Computed properties of ReCr5 (Cmmm)

This crystal was derived from MoCr5 (Cmmm) by replacing Mo by Re.

r2SCAN: meta-GGA DFT (VASP), gave the structure
PBEsol: plane-wave DFT (Quantum ESPRESSO), relaxed for itself
SevenNet-l3i5: machine-learned potential, relaxed for itself
mBEEF: meta-GGA DFT (VASP), relaxed for itself

Computing times, on virtual CPUs of a shared Intel Xeon server
Method | k-points | One run
r2SCAN (VASP) | 10×10×14 | not given
r2SCAN (GPAW) | 10×10×14 | 6.2 min on 8 CPUs
PBEsol (Quantum ESPRESSO) | 10×10×14 | not given
revTPSS (VASP) | 10×10×14 | not given
mBEEF (VASP) | 10×10×14 | not given
SevenNet-l3i5 | n/a | under 1 s on 1 CPU
One run is the wall time to compute the 6-atom cell from scratch, at fixed geometry with those k-points, plus any analysis of its bands, orbitals and charges, which differs between methods.

The properties listed below are for a state with no moment on Cr. mBEEF is a meta-GGA that was fitted to molecules, solids and adsorption together. The density of states is a broadened average over interpolated bands, and can be 20% or more from the value at the Fermi level itself. A review of the runs doubts the formation energy from r2SCAN (VASP), as a missing or small moment may come from starting with too little spin, or none.

The crystal is orthorhombic (Cmmm). Its primitive cell in POSCAR format:
ReCr5
1.0
2.0395 -6.0735 0
2.0395 6.0735 0
0 0 2.8811
Cr Re
5 1
Direct
0.5 0.5 0.5
0.6686 0.3314 0
0.3314 0.6686 0
0.8285 0.1715 0.5
0.1715 0.8285 0.5
0 0 0

Method | Formation energy (eV/atom) | Volume per atom (Å³) | Bulk modulus (GPa) | Density of states at E_F (states/eV per atom)
r2SCAN | 0.233 | 11.90 | n/a | 0.84
PBEsol | 0.024 | 11.80 | n/a | 0.92
SevenNet-l3i5 | −0.013 | 12.24 | 228 | n/a
mBEEF | n/a | 11.60 | n/a | 0.82

It has no band gap in r2SCAN, and the states at the Fermi level are mainly Cr d.

At 0 K, SevenNet-l3i5 finds no imaginary vibration in a supercell of 12 atoms. In r2SCAN it is unstable against its elements.